Relaxed structures: Ba2ZrTiO6

A uniaxial stress strained Ba2ZrTiO6 along [110]. Positive strain is tensile. The atoms and the rest of the lattice relaxed, so that the only stress is the imposed one.

Ba2ZrTiO6 (P4/mmm), -1.2% uniaxial strain along [110], relaxed in PBE (Quantum ESPRESSO):
{"group": "Cmmm", "cell": {"a": 5.795, "b": 5.883, "c": 8.247}, "sites": [["Ba", "4l", 0, 0.5, 0.2608], ["O", "4e", 0.25, 0.25, 0], ["O", "4f", 0.25, 0.25, 0.5], ["O", "4k", 0, 0, 0.2618], ["Ti", "2d", 0, 0, 0.5], ["Zr", "2a", 0, 0, 0]]}

Ba2ZrTiO6 (P4/mmm), +1.2% uniaxial strain along [110], relaxed in PBE (Quantum ESPRESSO):
{"group": "Cmmm", "cell": {"a": 5.849, "b": 5.936, "c": 8.201}, "sites": [["Ba", "4l", 0, 0.5, 0.2608], ["O", "4e", 0.25, 0.25, 0], ["O", "4f", 0.25, 0.25, 0.5], ["O", "4k", 0, 0, 0.2618], ["Ti", "2d", 0, 0, 0.5], ["Zr", "2a", 0, 0, 0]]}

Ba2ZrTiO6 (P4/mmm), +2.4% uniaxial strain along [110], relaxed in PBE (Quantum ESPRESSO):
{"group": "Cmmm", "cell": {"a": 5.834, "b": 6.006, "c": 8.179}, "sites": [["Ba", "4l", 0, 0.5, 0.2609], ["O", "4e", 0.25, 0.25, 0], ["O", "4f", 0.25, 0.25, 0.5], ["O", "4k", 0, 0, 0.2618], ["Ti", "2d", 0, 0, 0.5], ["Zr", "2a", 0, 0, 0]]}

Ba2ZrTiO6 (P4/mmm), +2.4% uniaxial strain along [110], other dimensions held, relaxed in PBE (Quantum ESPRESSO):
{"group": "Cmmm", "cell": {"a": 5.865, "b": 6.006, "c": 8.224}, "sites": [["Ba", "4l", 0, 0.5, 0.2612], ["O", "4e", 0.25, 0.25, 0], ["O", "4f", 0.25, 0.25, 0.5], ["O", "4k", 0, 0, 0.262], ["Ti", "2d", 0, 0, 0.5], ["Zr", "2a", 0, 0, 0]]}
